Monoclinic GdAg6In6 from first principles

The starting structure is that of YCu6In6 (Immm), with Y replaced by Gd, and Cu replaced by Ag.

Method
VASP relaxed the atoms and the lattice in PBE+U, with PBE PAW potentials (Ag, In_d, Gd), a 520 eV cutoff, Gaussian smearing of 0.1 eV, U = 6 eV on Gd f and 5×5×2 k-points along the computed cell's own vectors. The spins are collinear and spin–orbit coupling is left out, so no moment has an orbital part. An atom's moment is the part within a sphere round it, so the atoms' moments needn't add up to the cell's. In a test, a search of spin orders like the one below ended with antiparallel spins for three in four known antiferromagnets, and with parallel ones for seven in eight ferromagnets.

Computing times, on virtual CPUs of a shared server
Method | k-points | Work | Runs | Total CPU time
PBE+U (VASP) | 5×5×2 | 1 cell of 26 atoms, relaxed | 11 | 34 h
A total includes any relaxation, mostly from another method's geometry, and further runs for band edges, spin states, other properties or references, whose cells and meshes can differ.

The relaxed crystal lies within 0.1 Å of the higher symmetry Immm. In a test of crystals so near a higher symmetry, about one in twenty had stopped over 1 meV per atom short of its minimum. The PBE+U formation energy is against the pure elements, each relaxed by the same method, and has no fitted corrections. In a test on known compounds, such values lay typically 0.05 eV per atom from measured enthalpies, and over 0.18 in one case of ten. It doesn't show whether the crystal is stable against other compounds.

Structure
The crystal is monoclinic (C2/m). Its 26-atom cell in JSON:
{"lattice_angstrom": [[5.8455, 0.0, 0.0], [2.9228, 4.8641, 4.9652], [0.0, -9.6617, 9.8651]], "species": ["Ag", "Ag", "Ag", "Ag", "Ag", "Ag", "Ag", "Ag", "Ag", "Ag", "Ag", "Ag", "In", "In", "In", "In", "In", "In", "In", "In", "In", "In", "In", "In", "Gd", "Gd"], "fractional": [[0.25, 0.0, 0.25], [0.25, 0.0, 0.75], [0.5, 0.5, 0.0], [0.0, 0.5, 0.0], [0.6187, 0.7626, 0.1189], [0.3813, 0.2374, 0.8811], [0.75, 0.0, 0.75], [0.75, 0.0, 0.25], [0.0, 0.5, 0.5], [0.5, 0.5, 0.5], [0.1187, 0.7626, 0.6189], [0.8813, 0.2374, 0.3811], [0.8271, 0.3459, 0.8269], [0.6729, 0.6541, 0.6731], [0.829, 0.342, 0.171], [0.671, 0.658, 0.329], [0.5892, 0.8216, 0.9105], [0.4108, 0.1784, 0.0895], [0.3271, 0.3459, 0.3269], [0.1729, 0.6541, 0.1731], [0.329, 0.342, 0.671], [0.171, 0.658, 0.829], [0.0892, 0.8216, 0.4105], [0.9108, 0.1784, 0.5895], [0.0, 0.0, 0.0], [0.5, 0.0, 0.5]]}

Spin moments in μB, in the same order of atoms:
PBE+U: 0.00 0.00 0.00 0.00 0.00 0.00 0.00 0.00 0.00 0.00 0.00 0.00 0.00 0.00 0.00 0.00 0.00 0.00 0.00 0.00 0.00 0.00 0.00 0.00 6.99 −6.99

Results
Net spin moment of the 26-atom cell: PBE+U gives 0.00 μB
Formation energy: PBE+U gives −0.166 eV/atom
Volume: PBE+U gives 21.57 Å³ per atom

In PBE+U the state given has antiparallel spins that cancel, and no gap or one of under 0.1 eV. Its spins started with sizes of 7 μB on Gd. The cell was doubled to hold this order. The crystal was first relaxed from a start with parallel spins, and two other patterns of signs were then tried at that geometry. The lower lay 3 meV per atom of Gd below the first state, so it was relaxed in its turn and is the one given. The first had parallel spins, with a net moment of 14.79 μB for this cell. So small a difference leaves the true order open. The relaxation kept the symmetry of the atoms and their starting spins. Any distortions of under 0.02 Å were then averaged out. The crystal started in the space group Immm and ended in C2/m. That change may belong to this one state at 0 K, and need not be seen in a sample.